Relaxed structures: LiNbO3

In LiNbO3, every Li atom was replaced by Na or K. Each began in the structure of LiNbO3, and the atoms and the lattice relaxed within its symmetry.

KNbO3 (R-3), relaxed in SCAN+rVV10 (VASP):
{"group": "R-3", "cell": {"a": 5.443, "c": 17.481}, "sites": [["K", "6c", 0, 0, 0.3614], ["Nb", "6c", 0, 0, 0.1537], ["O", "18f", 0.0074, 0.5796, 0.4338]]}
